Trigonal Au3Cu5In8 from first principles

This crystal was built from Au3Cu5Sn8 (P-3m1; itself made from SnCu by substitution) by replacing Sn by In.

The geometry is from PBEsol (GPAW, 550 eV cutoff) under symmetry constraints. Values from the machine-learned potential SevenNet-0 follow a separate relaxation.

Computing times, on virtual CPUs of a shared server
Method | k-points | One run
PBEsol (GPAW) | 9×9×2 | 3.1 min on 8 CPUs
r2SCAN (VASP) | 9×9×2 | not given
SevenNet-0 | n/a | under 1 s on 1 CPU
One run is the wall time to compute the 16-atom cell from scratch, at fixed geometry with those k-points, plus any analysis of its bands, orbitals and charges, which differs between methods.

The density of states is a broadened average over interpolated bands, and can be 20% or more from the value at the Fermi level itself.

{"space_group": "P-3m1 (No. 164)", "abc_angstrom": [4.195, 4.195, 20.561], "angles": [90, 90, 120], "sites": [["Cu", "2c", 0, 0, 0.3727], ["Cu", "2c", 0, 0, 0.1179], ["Cu", "1a", 0, 0, 0], ["In", "2d", 0.6667, 0.3333, 0.3151], ["In", "2d", 0.3333, 0.6667, 0.1755], ["In", "2d", 0.6667, 0.3333, 0.0581], ["In", "2d", 0.3333, 0.6667, 0.4299], ["Au", "2c", 0, 0, 0.2454], ["Au", "1b", 0, 0, 0.5]]}

Method | Formation energy (eV/atom) | Volume per atom (Å³) | Bulk modulus (GPa) | Density of states within 0.4 eV of E_F (states/eV per atom)
PBEsol | −0.092 | 19.58 | n/a | 0.41
SevenNet-0 | −0.086 | 20.63 | 68 | n/a

It has no band gap in PBEsol.

At 0 K, SevenNet-0 finds no imaginary vibration in a supercell of 64 atoms.